Relaxed structures: SnWO5

In SnWO5, every Sn atom was replaced by V or Hf. Each began in the structure of SnWO5, and the atoms and the lattice relaxed within its symmetry.

VWO5 (I4mm), held on the lattice of SnWO5, spin-polarized, relaxed in PBEsol (VASP):
{"group": "I4mm", "cell": {"a": 5.3, "c": 9.314}, "sites": [["O", "2a", 0, 0, 0.9988], ["O", "8c", 0.2493, 0.2493, 0.7494], ["V", "2a", 0, 0, 0.2036], ["W", "2a", 0, 0, 0.8002]]}
